Tetragonal Li2SnPbI6 from first principles

This crystal was modelled from CsSnI3 (P4/mbm) by replacing 50% of the Sn by Pb in an ordered pattern, then replacing Cs by Na, then replacing Na by Li.

We optimised the atoms and lattice with plane-wave PBE in VASP, keeping the symmetry. We then ran the hybrid HSE06@PBE (GPAW) on the result. For comparison we relaxed it with the machine-learned potential PET-OMAD-S.

Computing times, on virtual CPUs of a shared server
Method | k-points | One run
PBE (VASP) | 4×4×5 | not given
HSE06@PBE (GPAW) | 2×2×3 | 91 s on 4 CPUs
PET-OMAD-S | n/a | under 1 s on 1 CPU
One run is the wall time to compute the 10-atom cell from scratch, at fixed geometry with those k-points, plus any analysis of its bands, orbitals and charges, which differs between methods.

A machine-learned potential finds that this structure, once disturbed, distorts and gains at least 187 meV per atom. Spin-orbit coupling is left out of the properties listed below, though the crystal holds I and Pb. The formation energy's elemental references include the I2 molecule.

Property | Method and value
Band gap (eV) | PBE gives 1.15, HSE06@PBE gives 1.50
Formation energy (eV/atom) | PBE gives −0.733, PET-OMAD-S gives −0.753
Volume per atom (Å³) | PBE gives 44.83, PET-OMAD-S gives 42.03
Harmonic-mean electron mass (m_e) | PBE gives 0.144
Harmonic-mean hole mass (m_e) | PBE gives 0.16

In PBE the gap is direct; the valence edge is mainly I p and Sn s; the conduction edge is mainly Sn p and Pb p.

At 0 K, PET-OMAD-S finds it unstable, with imaginary vibration at the zone centre (down to 191i cm⁻¹).

The crystal is tetragonal (P4/m). Its primitive cell in extended XYZ format, in Å:
10
Lattice="8.5633 0 0 0 8.5633 0 0 0 6.1141" pbc="T T T"
Pb 4.282 4.282 3.057
Sn 0 0 3.057
I 7.222 5.668 3.057
I 5.668 1.341 3.057
I 4.282 4.282 0
I 0 0 0
I 1.341 2.895 3.057
I 2.895 7.222 3.057
Li 0 4.282 0
Li 4.282 0 0

Li has 8 I at 3.61 to 4.28 Å; Sn has 6 I at 3.06 to 3.19 Å; Pb has 6 I at 3.06 to 3.25 Å.